Crystal record: Ta2VN3 (R32)

Ta2VN3 was derived from TaN (P-6m2) by replacing 33.3% of the Ta by W in an ordered pattern, then replacing W by V.

How was it computed?
The geometry is from LDA (our DFT code, 420 eV cutoff) under symmetry constraints. Values from the machine-learned potential SevenNet-l3i5 and rev-vdW-DF2 (VASP) follow a separate relaxation.

Computing times, on virtual CPUs of a shared Intel Xeon (Granite Rapids) server
Method | k-points | One run
LDA (our DFT code) | 9×9×9 | 37 s on 1 CPU
rev-vdW-DF2 (VASP) | 9×9×9 | not given
SevenNet-l3i5 | n/a | under 1 s on 1 CPU
One run is the wall time to compute the 6-atom cell from scratch, at fixed geometry with those k-points, plus any analysis of its bands, orbitals and charges, which differs between methods.

The density of states is a broadened average over interpolated bands, and can be 20% or more from the value at the Fermi level itself. The orbitals' densities at the program's own Fermi level add up to more than the LDA density of states. Two such values in three are over 10% too low, and some by half.

Where are the atoms?
The crystal is trigonal (R32). Its primitive cell in fractional coordinates:
a, b, c = 3.977, 3.977, 3.977 Å; α, β, γ = 76.73°, 76.73°, 76.73°
N 0.333 0.0004 0.6667
N 0.6667 0.333 0.0004
N 0.0004 0.6667 0.333
V 0.1667 0.1667 0.1667
Ta 0.4975 0.4975 0.4975
Ta 0.8359 0.8359 0.8359

What is known of its stability?
At 0 K, LDA finds no imaginary vibration at the zone centre.

What does the calculation predict?
Property | Method and value
Formation energy (eV/atom) | LDA gives −1.530, SevenNet-l3i5 gives −1.074, rev-vdW-DF2 gives −1.333
Volume per atom (Å³) | LDA gives 9.75, SevenNet-l3i5 gives 10.37, rev-vdW-DF2 gives 10.15
Bulk modulus (GPa) | LDA gives 376, SevenNet-l3i5 gives 256
Density of states at E_F (states/eV per atom) | LDA gives 0.07, rev-vdW-DF2 gives 0.06
Shear modulus (GPa) | LDA gives 257, SevenNet-l3i5 gives 127
Debye temperature from elasticity (K) | LDA gives 688, SevenNet-l3i5 gives 492
Highest phonon at Γ (cm⁻¹) | LDA gives 655, SevenNet-l3i5 gives 472

It has no band gap in LDA, and the states at the Fermi level are mainly Ta d and V d.